Relaxed structures: PbF4

Sheets with different numbers of (001) layers were taken from layered PbF4, stacked as in the bulk. Each sheet stands free in vacuum, and its atoms and in-plane lattice relaxed.

PbF4 (I4/mmm), relaxed in LDA (SIESTA):
{"group": "I4/mmm", "cell": {"a": 4.3, "c": 7.453}, "sites": [["F", "4c", 0, 0.5, 0], ["F", "4e", 0, 0, 0.268], ["Pb", "2a", 0, 0, 0]]}

A sheet of PbF4 (I4/mmm), 1 layer, unstable to distortion according to a learned potential, relaxed in r2SCAN+D3(BJ) (VASP):
5
Lattice="4.3263 0 0 0 4.3263 0 0 0 16.9939" pbc="T T F"
F 0 0 6.535
Pb 0 0 8.497
F 2.163 0 8.497
F 0 2.163 8.497
F 0 0 10.459

A sheet of PbF4 (I4/mmm), 1 layer, unstable to distortion according to a learned potential, relaxed in PBE+D3(BJ) (Quantum ESPRESSO):
5
Lattice="4.3551 0 0 0 4.3551 0 0 0 16.9939" pbc="T T F"
F 0 0 6.525
Pb 0 0 8.497
F 2.178 0 8.497
F 0 2.178 8.497
F 0 0 10.469

A sheet of PbF4 (I4/mmm), 1 layer, unstable to distortion according to a learned potential, relaxed in LDA (SIESTA):
5
Lattice="4.3301 0 0 0 4.3301 0 0 0 16.9939" pbc="T T F"
F 0 0 6.524
Pb 0 0 8.497
F 2.165 0 8.497
F 0 2.165 8.497
F 0 0 10.47

A sheet of PbF4 (I4/mmm), 2 layers, relaxed in r2SCAN+D3(BJ) (VASP):
10
Lattice="4.3061 0 0 0 4.3061 0 0 0 21.0532" pbc="T T F"
F 0 0 6.608
F 2.153 0 8.536
F 0 2.153 8.536
Pb 0 0 8.572
F 2.153 2.153 10.501
F 0 0 10.552
F 2.153 0 12.517
F 0 2.153 12.517
Pb 2.153 2.153 12.481
F 2.153 2.153 14.446

A sheet of PbF4 (I4/mmm), 2 layers, relaxed in PBE+D3(BJ) (Quantum ESPRESSO):
10
Lattice="4.3439 0 0 0 4.3439 0 0 0 21.0532" pbc="T T F"
F 0 0 6.504
F 2.172 0 8.445
F 0 2.172 8.445
Pb 0 0 8.477
F 0 0 10.459
F 2.172 2.172 10.594
F 2.172 0 12.608
F 0 2.172 12.608
Pb 2.172 2.172 12.576
F 2.172 2.172 14.549

A sheet of PbF4 (I4/mmm), 2 layers, relaxed in LDA (SIESTA):
10
Lattice="4.311 0 0 0 4.311 0 0 0 21.0532" pbc="T T F"
F 0 0 6.712
F 2.156 0 8.629
F 0 2.156 8.629
Pb 0 0 8.688
F 2.156 2.156 10.369
F 0 0 10.684
F 2.156 0 12.424
F 0 2.156 12.424
Pb 2.156 2.156 12.365
F 2.156 2.156 14.341

A sheet of PbF4 (I4/mmm), 3 layers, relaxed in r2SCAN+D3(BJ) (VASP):
15
Lattice="4.3004 0 0 0 4.3004 0 0 0 25.1124" pbc="T T F"
F 0 0 6.674
Pb 0 0 8.639
F 2.15 0 8.604
F 0 2.15 8.604
F 0 0 10.618
F 2.15 2.15 10.575
F 2.15 0 12.556
F 0 2.15 12.556
Pb 2.15 2.15 12.556
F 0 0 14.494
F 2.15 2.15 14.537
Pb 0 0 16.474
F 2.15 0 16.508
F 0 2.15 16.508
F 0 0 18.438

A sheet of PbF4 (I4/mmm), 3 layers, relaxed in PBE+D3(BJ) (Quantum ESPRESSO):
15
Lattice="4.3408 0 0 0 4.3408 0 0 0 25.1124" pbc="T T F"
F 0 0 6.486
F 2.17 0 8.427
F 0 2.17 8.427
Pb 0 0 8.459
F 0 0 10.441
F 2.17 2.17 10.573
F 2.17 0 12.556
F 0 2.17 12.556
Pb 2.17 2.17 12.556
F 2.17 2.17 14.539
F 0 0 14.672
Pb 0 0 16.653
F 2.17 0 16.685
F 0 2.17 16.685
F 0 0 18.626

A sheet of PbF4 (I4/mmm), 3 layers, relaxed in LDA (SIESTA):
15
Lattice="4.3072 0 0 0 4.3072 0 0 0 25.1124" pbc="T T F"
F 0 0 6.882
F 2.154 0 8.803
F 0 2.154 8.803
Pb 0 0 8.858
F 2.154 2.154 10.558
F 0 0 10.853
F 2.154 0 12.556
F 0 2.154 12.556
Pb 2.154 2.154 12.556
F 0 0 14.26
F 2.154 2.154 14.554
Pb 0 0 16.254
F 2.154 0 16.309
F 0 2.154 16.309
F 0 0 18.231
